Orthorhombic HoFe4Bi12 from first principles

The starting structure is that of LaFe4Sb12 (Im-3), with La replaced by Ho, and Sb replaced by Bi.

VASP relaxed the atoms and the lattice in PBE, with PBE PAW potentials (Fe_pv, Ho_3, Bi), a 520 eV cutoff, Gaussian smearing of 0.1 eV and 4×4×4 k-points along the computed cell's own vectors. The spins are collinear and spin–orbit coupling is left out, so no moment has an orbital part. An atom's moment is the part within a sphere round it, so the atoms' moments needn't add up to the cell's. In a test, such moments on V to Ni lay typically 0.2 to 0.4 μB from measured ordered moments. In a test, a search of spin orders like the one below ended with antiparallel spins for three in four known antiferromagnets, and with parallel ones for seven in eight ferromagnets.

Computing times, on virtual CPUs of a shared server
Method | k-points | Work | Runs | Total CPU time
PBE (VASP) | 4×4×4 | 1 cell of 17 atoms, relaxed | 6 | 3.2 h
A total includes any relaxation, mostly from another method's geometry, and further runs for band edges, spin states, other properties or references, whose cells and meshes can differ.

The relaxed crystal lies within 0.1 Å of the higher symmetry Im-3. In a test of crystals so near a higher symmetry, about one in twenty had stopped over 1 meV per atom short of its minimum. The 4f electrons of Ho are frozen in the core, as in Ho³⁺, so no computed moment includes theirs. By Hund's rules the free ion has 10 μB, from spin and orbit together, and a crystal's field can lower that. The PBE formation energy is against the pure elements, each relaxed by the same method, and has no fitted corrections. In a test on known compounds, such values lay typically 0.05 eV per atom from measured enthalpies, and over 0.18 in one case of ten.

The crystal is orthorhombic (Immm). Its 17-atom cell in fractional coordinates:
a, b, c = 8.372, 8.372, 8.372 Å; α, β, γ = 109.33°, 109.57°, 109.51°
Fe 0.5 0.5 0.5
Fe 0.5 0 0
Fe 0 0.5 0
Fe 0 0 0.5
Ho 0 0 0
Bi 0.1619 0.8368 0.3252
Bi 0.1629 0.3267 0.4896
Bi 0.6736 0.8366 0.163
Bi 0.6736 0.5105 0.837
Bi 0.5116 0.8368 0.6748
Bi 0.8381 0.1632 0.6748
Bi 0.3264 0.1634 0.837
Bi 0.8371 0.3267 0.1638
Bi 0.4884 0.1632 0.3252
Bi 0.3264 0.4895 0.163
Bi 0.1629 0.6733 0.8362
Bi 0.8371 0.6733 0.5104

Spin moments in μB, without the 4f electrons of Ho, in the same order of atoms:
PBE: 1.43 1.43 −1.43 −1.43 0.00 0.03 0.00 0.00 0.00 −0.03 0.03 0.00 0.00 −0.03 0.00 0.00 0.00

Property | Method and value
Net spin moment of the 17-atom cell, without the 4f electrons of Ho | PBE gives 0.00 μB
Formation energy | PBE gives 0.110 eV/atom
Volume | PBE gives 26.57 Å³ per atom

In PBE the state given has antiparallel spins that cancel, and no gap or one of under 0.1 eV. Its spins started with sizes of 3 μB on Fe. The crystal was first relaxed from a start with parallel spins, and two other patterns of signs were then tried at that geometry. The lower lay 23 meV per atom of Fe below the first state, so it was relaxed in its turn and is the one given. The first had parallel spins, with a net moment of 3.02 μB for this cell. An order that wasn't tried may lie lower. The relaxation kept the symmetry of the atoms and their starting spins. Any distortions of under 0.02 Å were then averaged out. The crystal started in the space group Im-3 and ended in Immm. That change may belong to this one state at 0 K, and need not be seen in a sample.

As the formation energy is positive, the crystal is unstable against its elements in this method.